Relaxed structures: BaPd4O8

In BaPd4O8, every Ba atom was replaced by Mg, Ca or Sr. Each began in the structure of BaPd4O8, and the atoms and the lattice relaxed within its symmetry.

BaPd4O8 (R-3m), unstable to distortion according to a learned potential, relaxed in HSE06:
{"group": "R-3m", "cell": {"a": 6.158, "c": 19.024}, "sites": [["Ba", "3a", 0, 0, 0], ["O", "6c", 0, 0, 0.2188], ["O", "18h", 0.0212, 0.5106, 0.7802], ["Pd", "3b", 0, 0, 0.5], ["Pd", "9d", 0, 0.5, 0.5]]}

MgPd4O8 (R-3m), relaxed in PBEsol:
{"group": "R-3m", "cell": {"a": 6.132, "c": 14.839}, "sites": [["Mg", "3a", 0, 0, 0], ["O", "6c", 0, 0, 0.2327], ["O", "18h", 0.0303, 0.5152, 0.7613], ["Pd", "3b", 0, 0, 0.5], ["Pd", "9d", 0, 0.5, 0.5]]}

MgPd4O8 (R-3m), relaxed in HSE06:
{"group": "R-3m", "cell": {"a": 6.102, "c": 15.005}, "sites": [["Mg", "3a", 0, 0, 0], ["O", "6c", 0, 0, 0.231], ["O", "18h", 0.0361, 0.518, 0.7619], ["Pd", "3b", 0, 0, 0.5], ["Pd", "9d", 0, 0.5, 0.5]]}

CaPd4O8 (R-3m), unstable to distortion according to a learned potential, relaxed in HSE06:
{"group": "R-3m", "cell": {"a": 6.129, "c": 16.929}, "sites": [["Ca", "3a", 0, 0, 0], ["O", "6c", 0, 0, 0.2241], ["O", "18h", 0.0295, 0.5147, 0.7716], ["Pd", "3b", 0, 0, 0.5], ["Pd", "9d", 0, 0.5, 0.5]]}

SrPd4O8 (R-3m), unstable to distortion according to a learned potential, relaxed in PBEsol:
{"group": "R-3m", "cell": {"a": 6.189, "c": 17.433}, "sites": [["O", "6c", 0, 0, 0.2234], ["O", "18h", 0.0157, 0.5079, 0.7752], ["Pd", "3b", 0, 0, 0.5], ["Pd", "9d", 0, 0.5, 0.5], ["Sr", "3a", 0, 0, 0]]}

SrPd4O8 (R-3m), unstable to distortion according to a learned potential, relaxed in HSE06:
{"group": "R-3m", "cell": {"a": 6.142, "c": 17.98}, "sites": [["O", "6c", 0, 0, 0.2212], ["O", "18h", 0.0254, 0.5127, 0.7761], ["Pd", "3b", 0, 0, 0.5], ["Pd", "9d", 0, 0.5, 0.5], ["Sr", "3a", 0, 0, 0]]}

CaPd4O8 (R-3m), held on the lattice of BaPd4O8, relaxed in r2SCAN:
{"group": "R-3m", "cell": {"a": 6.211, "c": 18.735}, "sites": [["Ca", "3a", 0, 0, 0], ["O", "6c", 0, 0, 0.2192], ["O", "18h", 0.0293, 0.5146, 0.7757], ["Pd", "3b", 0, 0, 0.5], ["Pd", "9d", 0, 0.5, 0.5]]}

CaPd4O8 (R-3m), held on the lattice of BaPd4O8, relaxed in PBEsol:
{"group": "R-3m", "cell": {"a": 6.213, "c": 18.305}, "sites": [["Ca", "3a", 0, 0, 0], ["O", "6c", 0, 0, 0.2197], ["O", "18h", 0.0281, 0.514, 0.7754], ["Pd", "3b", 0, 0, 0.5], ["Pd", "9d", 0, 0.5, 0.5]]}

CaPd4O8 (R-3m), held on the lattice of BaPd4O8, relaxed in HSE06:
{"group": "R-3m", "cell": {"a": 6.158, "c": 19.023}, "sites": [["Ca", "3a", 0, 0, 0], ["O", "6c", 0, 0, 0.2173], ["O", "18h", 0.0338, 0.5169, 0.7767], ["Pd", "3b", 0, 0, 0.5], ["Pd", "9d", 0, 0.5, 0.5]]}
